Crystal record: HfTe5 (Cm)

The starting structure is a calculated one from the Alexandria database (agm005546738).

How was it computed?
The geometry is from HSE06+D3 (VASP, 450 eV cutoff) under symmetry constraints. Single-point runs followed with r2SCAN+rVV10 (VASP). Values from r2SCAN+D3(BJ) (our DFT code) follow a separate relaxation.

Computing times, on virtual CPUs of a shared AMD EPYC server
Method | k-points | One run
HSE06+D3 (VASP) | 4×4×4 | not given
r2SCAN+D3(BJ) (our DFT code) | 9×9×9 | 3.1 min on 2 CPUs
r2SCAN+rVV10 (VASP) | 9×9×9 | not given
r2SCAN-L (VASP) | 9×9×9 | not given
N12-SX (VASP) | 4×4×4 | not given
One run is the wall time to compute the 6-atom cell from scratch, at fixed geometry with those k-points, plus any analysis of its bands, orbitals and charges, which differs between methods. Semilocal runs correct the energies, forces and stresses of HSE06+D3 (VASP) and N12-SX (VASP) for a coarse k-mesh, and a single run's time leaves them out.

Spin-orbit coupling is left out of the properties listed below, though the crystal holds Te. HSE06+D3 (VASP): In tests on layered crystals, this functional mostly had a layer's own lattice within 1%, but put the layers 2 to 3% too far apart. The HSE06+D3 k-mesh is coarse, which can put its gap about 0.05 eV off.

Where are the atoms?
data_HfTe5
_symmetry_space_group_name_H-M 'Cm'
_symmetry_Int_Tables_number 8
_cell_length_a 13.906
_cell_length_b 3.945
_cell_length_c 8.977
_cell_angle_alpha 90
_cell_angle_beta 127.55
_cell_angle_gamma 90
loop_
_atom_site_label
_atom_site_fract_x
_atom_site_fract_y
_atom_site_fract_z
Te1 0.9347 0 0.253
Te2 0.6297 0 0.3072
Te3 0.4861 0 0.7426
Te4 0.307 0 0.8009
Te5 0.2424 0 0.0742
Hf1 0.0004 0 0.9988

What does the calculation predict?
Property | HSE06+D3 | r2SCAN+D3(BJ) | r2SCAN+rVV10
Band gap (eV) | 0.63 | 0.39 | 0.43
Formation energy (eV/atom) | n/a | −0.463 | n/a
Volume per atom (Å³) | 32.54 | 32.38 | n/a

In HSE06+D3 the gap is indirect; the conduction edge is mainly Te p and Hf d. LDA in the program GPAW disagrees on the band gap, giving 0.00 eV. rVV10 in our DFT code disagrees on the band gap, giving 0.10 eV.

What has been measured?
A sample of this composition has been made, with a cell that fits Cmcm (quoted by Feng et al., 2020).

What is known of its stability?
At 0 K, rVV10 in our DFT code finds no imaginary vibration at the zone centre.